Relaxed structures: W3MoSe8

A uniaxial stress strained W3MoSe8 along [010]. Positive strain is tensile. Indices refer to the conventional cell of the ordered crystal (Pmm2). On the hexagonal axes of the simpler crystal in which Mo and W aren't told apart, [010] is of the type <0001>. The atoms and the rest of the lattice relaxed, so that the only stress is the imposed one.

W3MoSe8 (Pmm2), -3% uniaxial strain along [010], relaxed in PBE+D3(BJ) (VASP):
{"group": "Pmm2", "cell": {"a": 3.288, "b": 12.39, "c": 5.695}, "sites": [["Mo", "1b", 0, 0.5, 0.3324], ["Se", "2g", 0, 0.1353, 0.3333], ["Se", "2g", 0, 0.3653, 0.6662], ["Se", "2h", 0.5, 0.1353, 0.8334], ["Se", "2h", 0.5, 0.3651, 0.167], ["W", "1a", 0, 0, 0.6667], ["W", "1c", 0.5, 0, 0.1667], ["W", "1d", 0.5, 0.5, 0.8343]]}

W3MoSe8 (Pmm2), -1.5% uniaxial strain along [010], relaxed in PBE+D3(BJ) (VASP):
{"group": "Pmm2", "cell": {"a": 3.284, "b": 12.581, "c": 5.688}, "sites": [["Mo", "1b", 0, 0.5, 0.3324], ["Se", "2g", 0, 0.1337, 0.3333], ["Se", "2g", 0, 0.3669, 0.6662], ["Se", "2h", 0.5, 0.1337, 0.8334], ["Se", "2h", 0.5, 0.3668, 0.167], ["W", "1a", 0, 0, 0.6666], ["W", "1c", 0.5, 0, 0.1667], ["W", "1d", 0.5, 0.5, 0.8343]]}

W3MoSe8 (Pmm2), +1.5% uniaxial strain along [010], relaxed in PBE+D3(BJ) (VASP):
{"group": "Pmm2", "cell": {"a": 3.278, "b": 12.964, "c": 5.678}, "sites": [["Mo", "1b", 0, 0.5, 0.3325], ["Se", "2g", 0, 0.1303, 0.3333], ["Se", "2g", 0, 0.3702, 0.6663], ["Se", "2h", 0.5, 0.1303, 0.8333], ["Se", "2h", 0.5, 0.3701, 0.167], ["W", "1a", 0, 0, 0.6666], ["W", "1c", 0.5, 0, 0.1667], ["W", "1d", 0.5, 0.5, 0.8343]]}

W3MoSe8 (Pmm2), +3% uniaxial strain along [010], relaxed in PBE+D3(BJ) (VASP):
{"group": "Pmm2", "cell": {"a": 3.276, "b": 13.156, "c": 5.675}, "sites": [["Mo", "1b", 0, 0.5, 0.3325], ["Se", "2g", 0, 0.1286, 0.3332], ["Se", "2g", 0, 0.3719, 0.6664], ["Se", "2h", 0.5, 0.1286, 0.8333], ["Se", "2h", 0.5, 0.3718, 0.1671], ["W", "1a", 0, 0, 0.6666], ["W", "1c", 0.5, 0, 0.1666], ["W", "1d", 0.5, 0.5, 0.8344]]}

W3MoSe8 (Pmm2), +3% uniaxial strain along [010], other dimensions held, relaxed in PBE+D3(BJ) (VASP):
{"group": "Pmm2", "cell": {"a": 3.28, "b": 13.156, "c": 5.682}, "sites": [["Mo", "1b", 0, 0.5, 0.3326], ["Se", "2g", 0, 0.1285, 0.3332], ["Se", "2g", 0, 0.372, 0.6664], ["Se", "2h", 0.5, 0.1285, 0.8332], ["Se", "2h", 0.5, 0.3719, 0.1671], ["W", "1a", 0, 0, 0.6665], ["W", "1c", 0.5, 0, 0.1666], ["W", "1d", 0.5, 0.5, 0.8344]]}
